Relaxed structures: Mg5CuZn4

One point defect at a time was put into Mg5CuZn4: Zn-on-Mg antisite (site 3 of 3); Mg-on-Zn antisite (14-fold site); O interstitial. The perfect cell has 40 atoms. Its lattice was held, and the atoms relaxed.

Mg5CuZn4 (P4/mmm), relaxed in r2SCAN:
{"group": "P4/mmm", "cell": {"a": 3.21, "c": 16.384}, "sites": [["Cu", "1d", 0.5, 0.5, 0.5], ["Mg", "1a", 0, 0, 0], ["Mg", "2g", 0, 0, 0.2044], ["Mg", "2g", 0, 0, 0.408], ["Zn", "2h", 0.5, 0.5, 0.1025], ["Zn", "2h", 0.5, 0.5, 0.3071]]}

Mg5CuZn4 (P4/mmm), relaxed in PBEsol:
{"group": "P4/mmm", "cell": {"a": 3.2, "c": 16.375}, "sites": [["Cu", "1d", 0.5, 0.5, 0.5], ["Mg", "1a", 0, 0, 0], ["Mg", "2g", 0, 0, 0.2047], ["Mg", "2g", 0, 0, 0.4084], ["Zn", "2h", 0.5, 0.5, 0.1026], ["Zn", "2h", 0.5, 0.5, 0.3073]]}

A neutral Zn-on-Mg antisite (site 3 of 3) in Mg5CuZn4 (P4/mmm), 40-atom cell, relaxed in r2SCAN:
{"group": "I4mm", "cell": {"a": 6.42, "c": 32.768}, "sites": [["Cu", "8c", 0.2453, 0.2453, 0.2483], ["Mg", "2a", 0, 0, 0.0056], ["Mg", "2a", 0, 0, 0.0953], ["Mg", "2a", 0, 0, 0.2949], ["Mg", "2a", 0, 0, 0.3998], ["Mg", "2a", 0, 0, 0.4916], ["Mg", "2a", 0, 0, 0.6122], ["Mg", "2a", 0, 0, 0.703], ["Mg", "2a", 0, 0, 0.7946], ["Mg", "2a", 0, 0, 0.8918], ["Mg", "4b", 0, 0.5, 0.0002], ["Mg", "4b", 0, 0.5, 0.1036], ["Mg", "4b", 0, 0.5, 0.2039], ["Mg", "4b", 0, 0.5, 0.2955], ["Mg", "4b", 0, 0.5, 0.3972], ["Zn", "2a", 0, 0, 0.2106], ["Zn", "8c", 0.2184, 0.2184, 0.1564], ["Zn", "8c", 0.2211, 0.2211, 0.5516], ["Zn", "8c", 0.23, 0.23, 0.9481], ["Zn", "8c", 0.242, 0.242, 0.3456]]}

A neutral Zn-on-Mg antisite (site 3 of 3) in Mg5CuZn4 (P4/mmm), 40-atom cell, relaxed in PBEsol:
{"group": "I4mm", "cell": {"a": 6.401, "c": 32.751}, "sites": [["Cu", "8c", 0.2462, 0.2462, 0.2481], ["Mg", "2a", 0, 0, 0.0066], ["Mg", "2a", 0, 0, 0.0954], ["Mg", "2a", 0, 0, 0.2941], ["Mg", "2a", 0, 0, 0.4003], ["Mg", "2a", 0, 0, 0.4911], ["Mg", "2a", 0, 0, 0.6129], ["Mg", "2a", 0, 0, 0.7031], ["Mg", "2a", 0, 0, 0.7945], ["Mg", "2a", 0, 0, 0.8907], ["Mg", "4b", 0, 0.5, 0.0003], ["Mg", "4b", 0, 0.5, 0.1039], ["Mg", "4b", 0, 0.5, 0.204], ["Mg", "4b", 0, 0.5, 0.2952], ["Mg", "4b", 0, 0.5, 0.3971], ["Zn", "2a", 0, 0, 0.2108], ["Zn", "8c", 0.2178, 0.2178, 0.1565], ["Zn", "8c", 0.2196, 0.2196, 0.5518], ["Zn", "8c", 0.2271, 0.2271, 0.9481], ["Zn", "8c", 0.2399, 0.2399, 0.3454]]}

A neutral Mg-on-Zn antisite (14-fold site) in Mg5CuZn4 (P4/mmm), 40-atom cell, relaxed in r2SCAN:
{"group": "I4mm", "cell": {"a": 6.42, "c": 32.768}, "sites": [["Cu", "2a", 0, 0, 0.005], ["Cu", "2a", 0, 0, 0.4978], ["Cu", "4b", 0, 0.5, 0.0021], ["Mg", "2a", 0, 0, 0.404], ["Mg", "8c", 0.2416, 0.2416, 0.9563], ["Mg", "8c", 0.243, 0.243, 0.8498], ["Mg", "8c", 0.246, 0.246, 0.5473], ["Mg", "8c", 0.2476, 0.2476, 0.2488], ["Mg", "8c", 0.2494, 0.2494, 0.1478], ["Zn", "2a", 0, 0, 0.0957], ["Zn", "2a", 0, 0, 0.1978], ["Zn", "2a", 0, 0, 0.3022], ["Zn", "2a", 0, 0, 0.5985], ["Zn", "2a", 0, 0, 0.6987], ["Zn", "2a", 0, 0, 0.7976], ["Zn", "2a", 0, 0, 0.9027], ["Zn", "4b", 0, 0.5, 0.0971], ["Zn", "4b", 0, 0.5, 0.1982], ["Zn", "4b", 0, 0.5, 0.2991], ["Zn", "4b", 0, 0.5, 0.4034]]}

A neutral Mg-on-Zn antisite (14-fold site) in Mg5CuZn4 (P4/mmm), 40-atom cell, relaxed in PBEsol:
{"group": "I4mm", "cell": {"a": 6.401, "c": 32.751}, "sites": [["Cu", "2a", 0, 0, 0.0057], ["Cu", "2a", 0, 0, 0.4974], ["Cu", "4b", 0, 0.5, 0.0022], ["Mg", "2a", 0, 0, 0.4045], ["Mg", "8c", 0.2408, 0.2408, 0.9566], ["Mg", "8c", 0.2433, 0.2433, 0.8498], ["Mg", "8c", 0.245, 0.245, 0.5472], ["Mg", "8c", 0.2481, 0.2481, 0.2487], ["Mg", "8c", 0.2486, 0.2486, 0.1477], ["Zn", "2a", 0, 0, 0.0952], ["Zn", "2a", 0, 0, 0.198], ["Zn", "2a", 0, 0, 0.3019], ["Zn", "2a", 0, 0, 0.5989], ["Zn", "2a", 0, 0, 0.6983], ["Zn", "2a", 0, 0, 0.7978], ["Zn", "2a", 0, 0, 0.9025], ["Zn", "4b", 0, 0.5, 0.097], ["Zn", "4b", 0, 0.5, 0.1981], ["Zn", "4b", 0, 0.5, 0.299], ["Zn", "4b", 0, 0.5, 0.4035]]}

A neutral O interstitial in Mg5CuZn4 (P4/mmm), 40-atom cell, relaxed in r2SCAN:
{"group": "Imm2", "cell": {"a": 6.42, "b": 32.768, "c": 6.42}, "sites": [["Cu", "4d", 0, 0.2496, 0.5071], ["Cu", "4d", 0, 0.2551, 0.9943], ["Mg", "4c", 0.2338, 0, 0.2429], ["Mg", "4c", 0.2347, 0, 0.7752], ["Mg", "8e", 0.2356, 0.3945, 0.241], ["Mg", "8e", 0.2391, 0.2052, 0.2423], ["Mg", "8e", 0.2431, 0.3982, 0.7639], ["Mg", "8e", 0.2468, 0.2035, 0.7587], ["O", "2a", 0, 0, 0.0148], ["Zn", "4d", 0, 0.0532, 0.5185], ["Zn", "4d", 0, 0.0642, 0.9847], ["Zn", "4d", 0, 0.1504, 0.0075], ["Zn", "4d", 0, 0.1544, 0.4962], ["Zn", "4d", 0, 0.341, 0.9854], ["Zn", "4d", 0, 0.3462, 0.5169], ["Zn", "4d", 0, 0.4463, 0.4987], ["Zn", "4d", 0, 0.4544, 0.0109]]}

A neutral O interstitial in Mg5CuZn4 (P4/mmm), 40-atom cell, relaxed in PBEsol:
{"group": "Imm2", "cell": {"a": 6.401, "b": 32.751, "c": 6.401}, "sites": [["Cu", "4d", 0, 0.2495, 0.508], ["Cu", "4d", 0, 0.2557, 0.9914], ["Mg", "4c", 0.2351, 0, 0.777], ["Mg", "4c", 0.2353, 0, 0.2464], ["Mg", "8e", 0.2347, 0.3936, 0.2402], ["Mg", "8e", 0.2371, 0.2058, 0.24], ["Mg", "8e", 0.2432, 0.3988, 0.7645], ["Mg", "8e", 0.247, 0.2034, 0.7586], ["O", "2a", 0, 0, 0.0193], ["Zn", "4d", 0, 0.0533, 0.5233], ["Zn", "4d", 0, 0.0644, 0.9799], ["Zn", "4d", 0, 0.1501, 0.0103], ["Zn", "4d", 0, 0.1547, 0.4924], ["Zn", "4d", 0, 0.3406, 0.9798], ["Zn", "4d", 0, 0.3461, 0.5211], ["Zn", "4d", 0, 0.4462, 0.4959], ["Zn", "4d", 0, 0.4543, 0.0154]]}
